ScAl4BN6 (P3m1)

This crystal was built from InAl4BN6 (P3m1; itself made from AlN by substitution) by replacing In by Sc.

PBEsol: plane-wave DFT (VASP), gave the structure
SevenNet-0: machine-learned potential, relaxed for itself

Computing times, on virtual CPUs of a shared server
Method | k-points | One run
PBEsol (VASP) | 10×10×2 | 89 s on 1 CPU
SevenNet-0 | n/a | under 1 s on 1 CPU
One run is the wall time to compute the 12-atom cell from scratch, at fixed geometry with those k-points, plus any analysis of its bands, orbitals and charges, which differs between methods.

A machine-learned potential finds that this structure, once disturbed, distorts and gains at least 106 meV per atom.

Trigonal, P3m1 (No. 156), with a = 3.093 Å, c = 14.986 Å
B 1b (1/3, 2/3, 0.4995)
N 1b (1/3, 2/3, 0.2983), 1a (0, 0, 0.1309), 1b (1/3, 2/3, 0.5981), 1a (0, 0, 0.4667), 1b (1/3, 2/3, 0.9638), 1a (0, 0, 0.7955)
Al 1b (1/3, 2/3, 0.1720), 1a (0, 0, 0.3392), 1b (1/3, 2/3, 0.8376), 1a (0, 0, 0.0047)
Sc 1a (0, 0, 0.6537)

Sc has 4 N at 1.97 to 2.12 Å; Al has 4 N at 1.89 to 1.91 Å; B has 4 N at 1.48 to 1.85 Å.

Band gap (eV): PBEsol gives 2.33
Formation energy (eV/atom): PBEsol gives −1.284, SevenNet-0 gives −1.235
Volume per atom (Å³): PBEsol gives 10.35, SevenNet-0 gives 10.45
Harmonic-mean electron mass (m_e): PBEsol gives 0.757
Harmonic-mean hole mass (m_e): PBEsol gives 1.07

In PBEsol the gap is direct; the valence edge is mainly N p; the conduction edge is mainly Sc d. mBJ in the program VASP has no result, as it failed a test of convergence.

At 0 K, SevenNet-0 finds it unstable against strain.